Computed properties of Cs2SnGeBr6 (P4/m)

Cs2SnGeBr6 was built from Cs2SnGeI6 (P4/m; itself made from CsSnI3 by substitution) by replacing I by Br.

PBEsol: plane-wave DFT (VASP), gave the structure
PBE0@PBE: hybrid DFT (GPAW), at the PBEsol geometry
MACE-MPA-0: machine-learned potential, relaxed for itself

Computing times, on virtual CPUs of a shared server
Method | k-points | One run
PBEsol (VASP) | 3×3×4 | not given
r2SCAN (VASP) | 3×3×4 | not given
PBE0@PBE (GPAW) | 2×2×2 | 87 s on 2 CPUs
MACE-MPA-0 | n/a | under 1 s on 1 CPU
One run is the wall time to compute the 10-atom cell from scratch, at fixed geometry with those k-points, plus any analysis of its bands, orbitals and charges, which differs between methods.

A machine-learned potential finds that this structure, once disturbed, distorts and gains at least 14 meV per atom. The formation energy's elemental references include the Br2 molecule.

The crystal is tetragonal (P4/m). Its primitive cell in JSON:
{"lattice_angstrom": [[7.9102, 0.0, 0.0], [0.0, 0.0, -7.9102], [0.0, 5.6827, 0.0]], "species": ["Ge", "Sn", "Br", "Br", "Br", "Br", "Br", "Br", "Cs", "Cs"], "fractional": [[0.0, 0.0, 0.5], [0.5, 0.5, 0.5], [0.7841, 0.7297, 0.5], [0.7297, 0.2159, 0.5], [0.5, 0.5, 0.0], [0.0, 0.0, 0.0], [0.2159, 0.2703, 0.5], [0.2703, 0.7841, 0.5], [0.0, 0.5, 0.0], [0.5, 0.0, 0.0]]}

Property | Method and value
Band gap (eV) | PBEsol gives 0.23, PBE0@PBE gives 1.51
Formation energy (eV/atom) | PBEsol gives −1.299, MACE-MPA-0 gives −1.327
Volume per atom (Å³) | PBEsol gives 35.56, MACE-MPA-0 gives 38.15
Bulk modulus (GPa) | MACE-MPA-0 gives 21

The PBEsol gap is so narrow that the bands may be crossed or inverted.

A sample of this composition has been made, with a cell that fits Pm-3m (Hooper et al., 2026).

At 0 K, MACE-MPA-0 finds it unstable, with imaginary vibration at the zone centre (down to 110i cm⁻¹).